Relaxed structures: LuLaO2

One point defect at a time was put into LuLaO2: O vacancy; La vacancy; H interstitial. The perfect cell has 28 atoms. Its lattice was held, and the atoms relaxed.

LuLaO2 (R-3m), relaxed in r2SCAN+D3(BJ)-ATM:
{"group": "R-3m", "cell": {"a": 3.388, "c": 18.007}, "sites": [["La", "3a", 0, 0, 0], ["Lu", "3b", 0, 0, 0.5], ["O", "6c", 0, 0, 0.2293]]}

A neutral O vacancy in LuLaO2 (R-3m), 28-atom cell, relaxed in r2SCAN:
{"group": "R3", "cell": {"a": 8.985, "c": 18.077}, "sites": [["La", "3a", 0, 0, 0.0007], ["La", "9b", 0.0462, 0.2376, 0.6664], ["La", "9b", 0.1399, 0.7152, 0.0003], ["Lu", "3a", 0, 0, 0.4994], ["Lu", "9b", 0.0489, 0.2427, 0.1653], ["Lu", "9b", 0.142, 0.7125, 0.5003], ["O", "3a", 0, 0, 0.7704], ["O", "9b", 0.0455, 0.2356, 0.8958], ["O", "9b", 0.0494, 0.2387, 0.437], ["O", "9b", 0.1432, 0.7121, 0.2289], ["O", "9b", 0.1455, 0.7157, 0.7722]]}

A neutral O vacancy in LuLaO2 (R-3m), 28-atom cell, relaxed in PBEsol:
{"group": "R3", "cell": {"a": 8.927, "c": 17.675}, "sites": [["La", "3a", 0, 0, 0.9992], ["La", "9b", 0.0485, 0.8064, 0.666], ["La", "9b", 0.1418, 0.4289, 0.0001], ["Lu", "3a", 0, 0, 0.5005], ["Lu", "9b", 0.0462, 0.8087, 0.1663], ["Lu", "9b", 0.14, 0.4243, 0.5015], ["O", "3a", 0, 0, 0.2317], ["O", "9b", 0.0458, 0.8095, 0.4352], ["O", "9b", 0.0495, 0.8116, 0.8972], ["O", "9b", 0.1431, 0.4304, 0.7684], ["O", "9b", 0.1441, 0.428, 0.232]]}

A neutral O vacancy in LuLaO2 (R-3m), 28-atom cell, relaxed in r2SCAN+D3(BJ)-ATM:
{"group": "R3", "cell": {"a": 8.963, "c": 18.007}, "sites": [["La", "3a", 0, 0, 0.0007], ["La", "9b", 0.0463, 0.2377, 0.6664], ["La", "9b", 0.14, 0.7151, 0.0003], ["Lu", "3a", 0, 0, 0.4994], ["Lu", "9b", 0.0489, 0.2425, 0.1654], ["Lu", "9b", 0.142, 0.7126, 0.5003], ["O", "3a", 0, 0, 0.7702], ["O", "9b", 0.0456, 0.2357, 0.896], ["O", "9b", 0.0493, 0.2387, 0.4368], ["O", "9b", 0.1431, 0.7121, 0.2291], ["O", "9b", 0.1455, 0.7156, 0.7719]]}

A neutral La vacancy in LuLaO2 (R-3m), 28-atom cell, relaxed in r2SCAN:
{"group": "R-3", "cell": {"a": 8.985, "c": 18.077}, "sites": [["La", "18f", 0.0492, 0.2404, 0.6669], ["Lu", "3b", 0, 0, 0.5], ["Lu", "18f", 0.0481, 0.235, 0.1651], ["O", "6c", 0, 0, 0.2289], ["O", "18f", 0.0455, 0.2386, 0.4369], ["O", "18f", 0.0504, 0.2457, 0.8956]]}

A neutral La vacancy in LuLaO2 (R-3m), 28-atom cell, relaxed in PBEsol:
{"group": "R-3", "cell": {"a": 8.927, "c": 17.675}, "sites": [["La", "18f", 0.0495, 0.8082, 0.667], ["Lu", "3b", 0, 0, 0.5], ["Lu", "18f", 0.0484, 0.8133, 0.165], ["O", "6c", 0, 0, 0.2313], ["O", "18f", 0.046, 0.8075, 0.4346], ["O", "18f", 0.0503, 0.8053, 0.898]]}

A neutral La vacancy in LuLaO2 (R-3m), 28-atom cell, relaxed in r2SCAN+D3(BJ)-ATM:
{"group": "R-3", "cell": {"a": 8.963, "c": 18.007}, "sites": [["La", "18f", 0.0492, 0.2406, 0.6669], ["Lu", "3b", 0, 0, 0.5], ["Lu", "18f", 0.0481, 0.235, 0.1651], ["O", "6c", 0, 0, 0.2291], ["O", "18f", 0.0456, 0.2387, 0.4367], ["O", "18f", 0.0503, 0.2453, 0.8959]]}

A neutral H interstitial in LuLaO2 (R-3m), 28-atom cell, relaxed in r2SCAN:
{"group": "R3", "cell": {"a": 8.985, "c": 18.077}, "sites": [["H", "3a", 0, 0, 0.8041], ["La", "3a", 0, 0, 0.4293], ["La", "9b", 0.0462, 0.2376, 0.0951], ["La", "9b", 0.1346, 0.7167, 0.4281], ["Lu", "3a", 0, 0, 0.9235], ["Lu", "9b", 0.0468, 0.2371, 0.5958], ["Lu", "9b", 0.1444, 0.7151, 0.9291], ["O", "3a", 0, 0, 0.1998], ["O", "3a", 0, 0, 0.6577], ["O", "9b", 0.0492, 0.2481, 0.8677], ["O", "9b", 0.0498, 0.2389, 0.3257], ["O", "9b", 0.1422, 0.7142, 0.1998], ["O", "9b", 0.144, 0.7136, 0.6569]]}

A neutral H interstitial in LuLaO2 (R-3m), 28-atom cell, relaxed in PBEsol:
{"group": "R3", "cell": {"a": 8.927, "c": 17.675}, "sites": [["H", "3a", 0, 0, 0.7666], ["La", "3a", 0, 0, 0.1423], ["La", "9b", 0.0494, 0.8021, 0.8098], ["La", "9b", 0.1421, 0.4289, 0.143], ["Lu", "3a", 0, 0, 0.6468], ["Lu", "9b", 0.0482, 0.811, 0.309], ["Lu", "9b", 0.1431, 0.4295, 0.6424], ["O", "3a", 0, 0, 0.3744], ["O", "3a", 0, 0, 0.9114], ["O", "9b", 0.047, 0.8104, 0.5788], ["O", "9b", 0.048, 0.8093, 0.0407], ["O", "9b", 0.1346, 0.4187, 0.373], ["O", "9b", 0.1436, 0.4279, 0.9103]]}

A neutral H interstitial in LuLaO2 (R-3m), 28-atom cell, relaxed in r2SCAN+D3(BJ)-ATM:
{"group": "R3", "cell": {"a": 8.963, "c": 18.007}, "sites": [["H", "3a", 0, 0, 0.2327], ["La", "3a", 0, 0, 0.8579], ["La", "9b", 0.0462, 0.2376, 0.5237], ["La", "9b", 0.1346, 0.7166, 0.8567], ["Lu", "3a", 0, 0, 0.352], ["Lu", "9b", 0.0469, 0.2371, 0.0244], ["Lu", "9b", 0.1443, 0.715, 0.3576], ["O", "3a", 0, 0, 0.0866], ["O", "3a", 0, 0, 0.6281], ["O", "9b", 0.0492, 0.248, 0.296], ["O", "9b", 0.0496, 0.2389, 0.7545], ["O", "9b", 0.1423, 0.7143, 0.6282], ["O", "9b", 0.144, 0.7136, 0.0857]]}
